Crystal record: AuNiSnBi (P3m1)

AuNiSnBi was modelled from AuCuSnBi (P3m1; itself made from SnCu by substitution) by replacing Cu by Ni.

How was it computed?
Structure relaxed by PBEsol in the program VASP. Relaxed separately: the machine-learned potential MACE-MPA-0.

Computing times, on virtual CPUs of a shared server
Method | k-points | One run
PBEsol (VASP) | 9×9×7 | 1.9 min on 1 CPU
MACE-MPA-0 | n/a | under 1 s on 1 CPU
One run is the wall time to compute the 4-atom cell from scratch, at fixed geometry with those k-points, plus any analysis of its bands, orbitals and charges, which differs between methods.

The properties listed below are for a state with no moment on Ni. The plasma energy is the unscreened one, from the bands' slopes on the Fermi surface, which was sampled on a fine grid of its own, and not on the k-mesh. It is not the plasmon's energy, which is shifted by transitions between bands. Among metals that have been measured, Drude fits to optical data mostly come within 10% of such values for simple and noble metals. They are up to about 40% lower for transition metals and their compounds, and lower still for strongly correlated ones. The mean over directions is a root mean square. Spin-orbit coupling can matter with Au and Bi: in tests on metals with 5d elements, it lowered the plasma energy by 5% typically and 17% at most. The product ρλ of resistivity and mean free path follows from the Fermi surface alone, which was sampled on a fine grid of its own, and not on the k-mesh. It assumes one mean free path λ for all electrons, and gives neither ρ nor λ by itself. The smaller it is, the less resistivity a thin film's or wire's surfaces add. As a guide to real films it is rough: among metals that have been measured, fits to resistivity against thickness match it for some, and are larger for most, at times tenfold. The mean over directions is a harmonic one, and can be far from the value in any one direction: here the values in the basal plane and along c differ by a factor of up to 1.6. Spin-orbit coupling can matter with Au and Bi: in tests on W and Pt, it raised ρλ by 10 to 25%.

Where are the atoms?
The crystal is trigonal (P3m1). Its primitive cell in JSON:
{"lattice_angstrom": [[4.2138, 0.0, 0.0], [-2.1069, 3.6493, 0.0], [0.0, 0.0, 5.3624]], "species": ["Ni", "Sn", "Au", "Bi"], "fractional": [[0.0, 0.0, 0.9962], [0.6667, 0.3333, 0.7847], [0.0, 0.0, 0.5093], [0.3333, 0.6667, 0.2098]]}

What does the calculation predict?
Property | Method and value
Formation energy (eV/atom) | PBEsol gives −0.151, MACE-MPA-0 gives −0.140
Volume per atom (Å³) | PBEsol gives 20.61, MACE-MPA-0 gives 21.80
Drude plasma energy (mean over directions), in eV | PBEsol gives 6.20
Resistivity times mean free path, ρλ (mean over directions), in 10⁻¹⁶ Ω m² | PBEsol gives 10.9

It has no band gap in PBEsol.

What is known of its stability?
At 0 K, MACE-MPA-0 finds no imaginary vibration in a supercell of 32 atoms.